Relaxed structures: MgCd7SSe7

Biaxial strain was applied to MgCd7SSe7 in the (0001) plane. Positive strain is tensile. Indices refer to the conventional cell of the ordered crystal (P3m1). The atoms and the rest of the lattice relaxed, so that the only stress is the imposed one.

MgCd7SSe7 (P3m1), relaxed in LDA (VASP):
{"group": "P3m1", "cell": {"a": 4.227, "c": 27.581}, "sites": [["Cd", "1a", 0, 0, 0.3689], ["Cd", "1a", 0, 0, 0.6233], ["Cd", "1a", 0, 0, 0.8774], ["Cd", "1c", "2/3", "1/3", 0.0048], ["Cd", "1c", "2/3", "1/3", 0.2523], ["Cd", "1c", "2/3", "1/3", 0.4962], ["Cd", "1c", "2/3", "1/3", 0.7503], ["Mg", "1a", 0, 0, 0.127], ["S", "1c", "2/3", "1/3", 0.3431], ["Se", "1a", 0, 0, 0.2195], ["Se", "1a", 0, 0, 0.4638], ["Se", "1a", 0, 0, 0.7179], ["Se", "1a", 0, 0, 0.9721], ["Se", "1c", "2/3", "1/3", 0.0994], ["Se", "1c", "2/3", "1/3", 0.5909], ["Se", "1c", "2/3", "1/3", 0.845]]}

MgCd7SSe7 (P3m1), relaxed in mBEEF (VASP):
{"group": "P3m1", "cell": {"a": 4.321, "c": 28.195}, "sites": [["Cd", "1a", 0, 0, 0.3693], ["Cd", "1a", 0, 0, 0.6237], ["Cd", "1a", 0, 0, 0.8774], ["Cd", "1c", "2/3", "1/3", 0.0047], ["Cd", "1c", "2/3", "1/3", 0.2509], ["Cd", "1c", "2/3", "1/3", 0.4968], ["Cd", "1c", "2/3", "1/3", 0.7506], ["Mg", "1a", 0, 0, 0.1266], ["S", "1c", "2/3", "1/3", 0.3421], ["Se", "1a", 0, 0, 0.2181], ["Se", "1a", 0, 0, 0.4643], ["Se", "1a", 0, 0, 0.7184], ["Se", "1a", 0, 0, 0.9723], ["Se", "1c", "2/3", "1/3", 0.0997], ["Se", "1c", "2/3", "1/3", 0.5915], ["Se", "1c", "2/3", "1/3", 0.8453]]}

MgCd7SSe7 (P3m1), relaxed in r2SCAN+SOC (our DFT code):
{"group": "P3m1", "cell": {"a": 4.302, "c": 28.033}, "sites": [["Cd", "1a", 0, 0, 0.3687], ["Cd", "1a", 0, 0, 0.6232], ["Cd", "1a", 0, 0, 0.8776], ["Cd", "1c", "2/3", "1/3", 0.005], ["Cd", "1c", "2/3", "1/3", 0.2518], ["Cd", "1c", "2/3", "1/3", 0.496], ["Cd", "1c", "2/3", "1/3", 0.7504], ["Mg", "1a", 0, 0, 0.127], ["S", "1c", "2/3", "1/3", 0.3427], ["Se", "1a", 0, 0, 0.2191], ["Se", "1a", 0, 0, 0.4638], ["Se", "1a", 0, 0, 0.718], ["Se", "1a", 0, 0, 0.9724], ["Se", "1c", "2/3", "1/3", 0.0999], ["Se", "1c", "2/3", "1/3", 0.5909], ["Se", "1c", "2/3", "1/3", 0.8452]]}

MgCd7SSe7 (P3m1), -0.5% biaxial strain in the (0001) plane, relaxed in HSE06 (our DFT code):
{"group": "P3m1", "cell": {"a": 4.289, "c": 28.191}, "sites": [["Cd", "1a", 0, 0, 0.369], ["Cd", "1a", 0, 0, 0.6235], ["Cd", "1a", 0, 0, 0.8778], ["Cd", "1c", "2/3", "1/3", 0.0052], ["Cd", "1c", "2/3", "1/3", 0.2519], ["Cd", "1c", "2/3", "1/3", 0.4963], ["Cd", "1c", "2/3", "1/3", 0.7507], ["Mg", "1a", 0, 0, 0.1272], ["S", "1c", "2/3", "1/3", 0.3423], ["Se", "1a", 0, 0, 0.2188], ["Se", "1a", 0, 0, 0.4636], ["Se", "1a", 0, 0, 0.7179], ["Se", "1a", 0, 0, 0.9722], ["Se", "1c", "2/3", "1/3", 0.0995], ["Se", "1c", "2/3", "1/3", 0.5907], ["Se", "1c", "2/3", "1/3", 0.8451]]}

MgCd7SSe7 (P3m1), -0.5% biaxial strain in the (0001) plane, relaxed in PBEsol (our DFT code):
{"group": "P3m1", "cell": {"a": 4.248, "c": 27.945}, "sites": [["Cd", "1a", 0, 0, 0.3692], ["Cd", "1a", 0, 0, 0.6235], ["Cd", "1a", 0, 0, 0.8776], ["Cd", "1c", "2/3", "1/3", 0.0048], ["Cd", "1c", "2/3", "1/3", 0.2526], ["Cd", "1c", "2/3", "1/3", 0.4964], ["Cd", "1c", "2/3", "1/3", 0.7505], ["Mg", "1a", 0, 0, 0.1272], ["S", "1c", "2/3", "1/3", 0.3429], ["Se", "1a", 0, 0, 0.2194], ["Se", "1a", 0, 0, 0.4637], ["Se", "1a", 0, 0, 0.7177], ["Se", "1a", 0, 0, 0.9718], ["Se", "1c", "2/3", "1/3", 0.099], ["Se", "1c", "2/3", "1/3", 0.5907], ["Se", "1c", "2/3", "1/3", 0.8447]]}

MgCd7SSe7 (P3m1), -0.5% biaxial strain in the (0001) plane, relaxed in r2SCAN (our DFT code):
{"group": "P3m1", "cell": {"a": 4.281, "c": 28.163}, "sites": [["Cd", "1a", 0, 0, 0.369], ["Cd", "1a", 0, 0, 0.6235], ["Cd", "1a", 0, 0, 0.8779], ["Cd", "1c", "2/3", "1/3", 0.0053], ["Cd", "1c", "2/3", "1/3", 0.252], ["Cd", "1c", "2/3", "1/3", 0.4963], ["Cd", "1c", "2/3", "1/3", 0.7507], ["Mg", "1a", 0, 0, 0.1272], ["S", "1c", "2/3", "1/3", 0.3424], ["Se", "1a", 0, 0, 0.2188], ["Se", "1a", 0, 0, 0.4635], ["Se", "1a", 0, 0, 0.7178], ["Se", "1a", 0, 0, 0.9722], ["Se", "1c", "2/3", "1/3", 0.0996], ["Se", "1c", "2/3", "1/3", 0.5906], ["Se", "1c", "2/3", "1/3", 0.845]]}

MgCd7SSe7 (P3m1), -0.5% biaxial strain in the (0001) plane, relaxed in r2SCAN+SOC (our DFT code):
{"group": "P3m1", "cell": {"a": 4.28, "c": 28.16}, "sites": [["Cd", "1a", 0, 0, 0.369], ["Cd", "1a", 0, 0, 0.6235], ["Cd", "1a", 0, 0, 0.8779], ["Cd", "1c", "2/3", "1/3", 0.0053], ["Cd", "1c", "2/3", "1/3", 0.252], ["Cd", "1c", "2/3", "1/3", 0.4963], ["Cd", "1c", "2/3", "1/3", 0.7507], ["Mg", "1a", 0, 0, 0.1272], ["S", "1c", "2/3", "1/3", 0.3424], ["Se", "1a", 0, 0, 0.2188], ["Se", "1a", 0, 0, 0.4635], ["Se", "1a", 0, 0, 0.7178], ["Se", "1a", 0, 0, 0.9721], ["Se", "1c", "2/3", "1/3", 0.0996], ["Se", "1c", "2/3", "1/3", 0.5906], ["Se", "1c", "2/3", "1/3", 0.845]]}

MgCd7SSe7 (P3m1), -1% biaxial strain in the (0001) plane, relaxed in HSE06 (our DFT code):
{"group": "P3m1", "cell": {"a": 4.267, "c": 28.311}, "sites": [["Cd", "1a", 0, 0, 0.3693], ["Cd", "1a", 0, 0, 0.6238], ["Cd", "1a", 0, 0, 0.8781], ["Cd", "1c", "2/3", "1/3", 0.0054], ["Cd", "1c", "2/3", "1/3", 0.2521], ["Cd", "1c", "2/3", "1/3", 0.4966], ["Cd", "1c", "2/3", "1/3", 0.7509], ["Mg", "1a", 0, 0, 0.1274], ["S", "1c", "2/3", "1/3", 0.3421], ["Se", "1a", 0, 0, 0.2186], ["Se", "1a", 0, 0, 0.4634], ["Se", "1a", 0, 0, 0.7176], ["Se", "1a", 0, 0, 0.972], ["Se", "1c", "2/3", "1/3", 0.0993], ["Se", "1c", "2/3", "1/3", 0.5905], ["Se", "1c", "2/3", "1/3", 0.8448]]}

MgCd7SSe7 (P3m1), -1% biaxial strain in the (0001) plane, relaxed in PBEsol (our DFT code):
{"group": "P3m1", "cell": {"a": 4.227, "c": 28.073}, "sites": [["Cd", "1a", 0, 0, 0.3695], ["Cd", "1a", 0, 0, 0.6238], ["Cd", "1a", 0, 0, 0.8778], ["Cd", "1c", "2/3", "1/3", 0.0051], ["Cd", "1c", "2/3", "1/3", 0.2528], ["Cd", "1c", "2/3", "1/3", 0.4967], ["Cd", "1c", "2/3", "1/3", 0.7508], ["Mg", "1a", 0, 0, 0.1275], ["S", "1c", "2/3", "1/3", 0.3426], ["Se", "1a", 0, 0, 0.2192], ["Se", "1a", 0, 0, 0.4634], ["Se", "1a", 0, 0, 0.7174], ["Se", "1a", 0, 0, 0.9715], ["Se", "1c", "2/3", "1/3", 0.0987], ["Se", "1c", "2/3", "1/3", 0.5904], ["Se", "1c", "2/3", "1/3", 0.8445]]}

MgCd7SSe7 (P3m1), -1% biaxial strain in the (0001) plane, relaxed in r2SCAN (our DFT code):
{"group": "P3m1", "cell": {"a": 4.26, "c": 28.29}, "sites": [["Cd", "1a", 0, 0, 0.3693], ["Cd", "1a", 0, 0, 0.6238], ["Cd", "1a", 0, 0, 0.8781], ["Cd", "1c", "2/3", "1/3", 0.0055], ["Cd", "1c", "2/3", "1/3", 0.2522], ["Cd", "1c", "2/3", "1/3", 0.4966], ["Cd", "1c", "2/3", "1/3", 0.751], ["Mg", "1a", 0, 0, 0.1274], ["S", "1c", "2/3", "1/3", 0.3421], ["Se", "1a", 0, 0, 0.2185], ["Se", "1a", 0, 0, 0.4632], ["Se", "1a", 0, 0, 0.7176], ["Se", "1a", 0, 0, 0.9719], ["Se", "1c", "2/3", "1/3", 0.0993], ["Se", "1c", "2/3", "1/3", 0.5904], ["Se", "1c", "2/3", "1/3", 0.8447]]}

MgCd7SSe7 (P3m1), -1% biaxial strain in the (0001) plane, relaxed in r2SCAN+SOC (our DFT code):
{"group": "P3m1", "cell": {"a": 4.259, "c": 28.287}, "sites": [["Cd", "1a", 0, 0, 0.3693], ["Cd", "1a", 0, 0, 0.6238], ["Cd", "1a", 0, 0, 0.8781], ["Cd", "1c", "2/3", "1/3", 0.0055], ["Cd", "1c", "2/3", "1/3", 0.2523], ["Cd", "1c", "2/3", "1/3", 0.4966], ["Cd", "1c", "2/3", "1/3", 0.751], ["Mg", "1a", 0, 0, 0.1274], ["S", "1c", "2/3", "1/3", 0.3421], ["Se", "1a", 0, 0, 0.2185], ["Se", "1a", 0, 0, 0.4632], ["Se", "1a", 0, 0, 0.7175], ["Se", "1a", 0, 0, 0.9719], ["Se", "1c", "2/3", "1/3", 0.0993], ["Se", "1c", "2/3", "1/3", 0.5904], ["Se", "1c", "2/3", "1/3", 0.8447]]}

MgCd7SSe7 (P3m1), -1.5% biaxial strain in the (0001) plane, relaxed in HSE06 (our DFT code):
{"group": "P3m1", "cell": {"a": 4.245, "c": 28.435}, "sites": [["Cd", "1a", 0, 0, 0.3695], ["Cd", "1a", 0, 0, 0.624], ["Cd", "1a", 0, 0, 0.8783], ["Cd", "1c", "2/3", "1/3", 0.0057], ["Cd", "1c", "2/3", "1/3", 0.2523], ["Cd", "1c", "2/3", "1/3", 0.4969], ["Cd", "1c", "2/3", "1/3", 0.7512], ["Mg", "1a", 0, 0, 0.1276], ["S", "1c", "2/3", "1/3", 0.3418], ["Se", "1a", 0, 0, 0.2183], ["Se", "1a", 0, 0, 0.4631], ["Se", "1a", 0, 0, 0.7174], ["Se", "1a", 0, 0, 0.9717], ["Se", "1c", "2/3", "1/3", 0.099], ["Se", "1c", "2/3", "1/3", 0.5902], ["Se", "1c", "2/3", "1/3", 0.8446]]}

MgCd7SSe7 (P3m1), -1.5% biaxial strain in the (0001) plane, relaxed in PBEsol (our DFT code):
{"group": "P3m1", "cell": {"a": 4.205, "c": 28.204}, "sites": [["Cd", "1a", 0, 0, 0.3698], ["Cd", "1a", 0, 0, 0.6241], ["Cd", "1a", 0, 0, 0.8781], ["Cd", "1c", "2/3", "1/3", 0.0053], ["Cd", "1c", "2/3", "1/3", 0.2531], ["Cd", "1c", "2/3", "1/3", 0.497], ["Cd", "1c", "2/3", "1/3", 0.7511], ["Mg", "1a", 0, 0, 0.1277], ["S", "1c", "2/3", "1/3", 0.3424], ["Se", "1a", 0, 0, 0.2189], ["Se", "1a", 0, 0, 0.4632], ["Se", "1a", 0, 0, 0.7172], ["Se", "1a", 0, 0, 0.9712], ["Se", "1c", "2/3", "1/3", 0.0984], ["Se", "1c", "2/3", "1/3", 0.5902], ["Se", "1c", "2/3", "1/3", 0.8442]]}

MgCd7SSe7 (P3m1), -1.5% biaxial strain in the (0001) plane, relaxed in r2SCAN (our DFT code):
{"group": "P3m1", "cell": {"a": 4.238, "c": 28.416}, "sites": [["Cd", "1a", 0, 0, 0.3695], ["Cd", "1a", 0, 0, 0.6241], ["Cd", "1a", 0, 0, 0.8784], ["Cd", "1c", "2/3", "1/3", 0.0058], ["Cd", "1c", "2/3", "1/3", 0.2525], ["Cd", "1c", "2/3", "1/3", 0.4969], ["Cd", "1c", "2/3", "1/3", 0.7513], ["Mg", "1a", 0, 0, 0.1276], ["S", "1c", "2/3", "1/3", 0.3419], ["Se", "1a", 0, 0, 0.2182], ["Se", "1a", 0, 0, 0.463], ["Se", "1a", 0, 0, 0.7173], ["Se", "1a", 0, 0, 0.9716], ["Se", "1c", "2/3", "1/3", 0.0991], ["Se", "1c", "2/3", "1/3", 0.5901], ["Se", "1c", "2/3", "1/3", 0.8445]]}

MgCd7SSe7 (P3m1), -1.5% biaxial strain in the (0001) plane, relaxed in LDA (VASP):
{"group": "P3m1", "cell": {"a": 4.164, "c": 27.971}, "sites": [["Cd", "1a", 0, 0, 0.3698], ["Cd", "1a", 0, 0, 0.6241], ["Cd", "1a", 0, 0, 0.8782], ["Cd", "1c", "2/3", "1/3", 0.0055], ["Cd", "1c", "2/3", "1/3", 0.2531], ["Cd", "1c", "2/3", "1/3", 0.4971], ["Cd", "1c", "2/3", "1/3", 0.7512], ["Mg", "1a", 0, 0, 0.1277], ["S", "1c", "2/3", "1/3", 0.3423], ["Se", "1a", 0, 0, 0.2187], ["Se", "1a", 0, 0, 0.4631], ["Se", "1a", 0, 0, 0.7171], ["Se", "1a", 0, 0, 0.9712], ["Se", "1c", "2/3", "1/3", 0.0985], ["Se", "1c", "2/3", "1/3", 0.59], ["Se", "1c", "2/3", "1/3", 0.8442]]}

MgCd7SSe7 (P3m1), -1.5% biaxial strain in the (0001) plane, relaxed in mBEEF (VASP):
{"group": "P3m1", "cell": {"a": 4.257, "c": 28.518}, "sites": [["Cd", "1a", 0, 0, 0.3699], ["Cd", "1a", 0, 0, 0.624], ["Cd", "1a", 0, 0, 0.8782], ["Cd", "1c", "2/3", "1/3", 0.0064], ["Cd", "1c", "2/3", "1/3", 0.2515], ["Cd", "1c", "2/3", "1/3", 0.4971], ["Cd", "1c", "2/3", "1/3", 0.7509], ["Mg", "1a", 0, 0, 0.1275], ["S", "1c", "2/3", "1/3", 0.3414], ["Se", "1a", 0, 0, 0.2176], ["Se", "1a", 0, 0, 0.4634], ["Se", "1a", 0, 0, 0.7173], ["Se", "1a", 0, 0, 0.972], ["Se", "1c", "2/3", "1/3", 0.0998], ["Se", "1c", "2/3", "1/3", 0.5904], ["Se", "1c", "2/3", "1/3", 0.8444]]}

MgCd7SSe7 (P3m1), -1.5% biaxial strain in the (0001) plane, relaxed in r2SCAN+SOC (our DFT code):
{"group": "P3m1", "cell": {"a": 4.237, "c": 28.413}, "sites": [["Cd", "1a", 0, 0, 0.3695], ["Cd", "1a", 0, 0, 0.6241], ["Cd", "1a", 0, 0, 0.8784], ["Cd", "1c", "2/3", "1/3", 0.0058], ["Cd", "1c", "2/3", "1/3", 0.2525], ["Cd", "1c", "2/3", "1/3", 0.4969], ["Cd", "1c", "2/3", "1/3", 0.7513], ["Mg", "1a", 0, 0, 0.1276], ["S", "1c", "2/3", "1/3", 0.3419], ["Se", "1a", 0, 0, 0.2182], ["Se", "1a", 0, 0, 0.463], ["Se", "1a", 0, 0, 0.7173], ["Se", "1a", 0, 0, 0.9716], ["Se", "1c", "2/3", "1/3", 0.099], ["Se", "1c", "2/3", "1/3", 0.5901], ["Se", "1c", "2/3", "1/3", 0.8445]]}

MgCd7SSe7 (P3m1), -1.5% biaxial strain in the (0001) plane, other dimensions held, relaxed in HSE06 (our DFT code):
{"group": "P3m1", "cell": {"a": 4.245, "c": 28.071}, "sites": [["Cd", "1a", 0, 0, 0.3691], ["Cd", "1a", 0, 0, 0.6237], ["Cd", "1a", 0, 0, 0.8781], ["Cd", "1c", "2/3", "1/3", 0.0055], ["Cd", "1c", "2/3", "1/3", 0.252], ["Cd", "1c", "2/3", "1/3", 0.4965], ["Cd", "1c", "2/3", "1/3", 0.7509], ["Mg", "1a", 0, 0, 0.1273], ["S", "1c", "2/3", "1/3", 0.3421], ["Se", "1a", 0, 0, 0.2185], ["Se", "1a", 0, 0, 0.4633], ["Se", "1a", 0, 0, 0.7177], ["Se", "1a", 0, 0, 0.9721], ["Se", "1c", "2/3", "1/3", 0.0995], ["Se", "1c", "2/3", "1/3", 0.5905], ["Se", "1c", "2/3", "1/3", 0.8449]]}

MgCd7SSe7 (P3m1), -1.5% biaxial strain in the (0001) plane, other dimensions held, relaxed in PBEsol (our DFT code):
{"group": "P3m1", "cell": {"a": 4.205, "c": 27.816}, "sites": [["Cd", "1a", 0, 0, 0.3692], ["Cd", "1a", 0, 0, 0.6237], ["Cd", "1a", 0, 0, 0.8779], ["Cd", "1c", "2/3", "1/3", 0.0052], ["Cd", "1c", "2/3", "1/3", 0.2527], ["Cd", "1c", "2/3", "1/3", 0.4966], ["Cd", "1c", "2/3", "1/3", 0.7508], ["Mg", "1a", 0, 0, 0.1273], ["S", "1c", "2/3", "1/3", 0.3427], ["Se", "1a", 0, 0, 0.2191], ["Se", "1a", 0, 0, 0.4633], ["Se", "1a", 0, 0, 0.7175], ["Se", "1a", 0, 0, 0.9717], ["Se", "1c", "2/3", "1/3", 0.099], ["Se", "1c", "2/3", "1/3", 0.5904], ["Se", "1c", "2/3", "1/3", 0.8446]]}

MgCd7SSe7 (P3m1), -1.5% biaxial strain in the (0001) plane, other dimensions held, relaxed in r2SCAN (our DFT code):
{"group": "P3m1", "cell": {"a": 4.238, "c": 28.038}, "sites": [["Cd", "1a", 0, 0, 0.369], ["Cd", "1a", 0, 0, 0.6237], ["Cd", "1a", 0, 0, 0.8782], ["Cd", "1c", "2/3", "1/3", 0.0057], ["Cd", "1c", "2/3", "1/3", 0.2521], ["Cd", "1c", "2/3", "1/3", 0.4965], ["Cd", "1c", "2/3", "1/3", 0.7509], ["Mg", "1a", 0, 0, 0.1273], ["S", "1c", "2/3", "1/3", 0.3422], ["Se", "1a", 0, 0, 0.2184], ["Se", "1a", 0, 0, 0.4632], ["Se", "1a", 0, 0, 0.7176], ["Se", "1a", 0, 0, 0.9721], ["Se", "1c", "2/3", "1/3", 0.0996], ["Se", "1c", "2/3", "1/3", 0.5904], ["Se", "1c", "2/3", "1/3", 0.8449]]}

MgCd7SSe7 (P3m1), -1.5% biaxial strain in the (0001) plane, other dimensions held, relaxed in r2SCAN+SOC (our DFT code):
{"group": "P3m1", "cell": {"a": 4.237, "c": 28.033}, "sites": [["Cd", "1a", 0, 0, 0.369], ["Cd", "1a", 0, 0, 0.6237], ["Cd", "1a", 0, 0, 0.8782], ["Cd", "1c", "2/3", "1/3", 0.0056], ["Cd", "1c", "2/3", "1/3", 0.2521], ["Cd", "1c", "2/3", "1/3", 0.4965], ["Cd", "1c", "2/3", "1/3", 0.7509], ["Mg", "1a", 0, 0, 0.1273], ["S", "1c", "2/3", "1/3", 0.3422], ["Se", "1a", 0, 0, 0.2185], ["Se", "1a", 0, 0, 0.4632], ["Se", "1a", 0, 0, 0.7176], ["Se", "1a", 0, 0, 0.9721], ["Se", "1c", "2/3", "1/3", 0.0996], ["Se", "1c", "2/3", "1/3", 0.5904], ["Se", "1c", "2/3", "1/3", 0.8448]]}
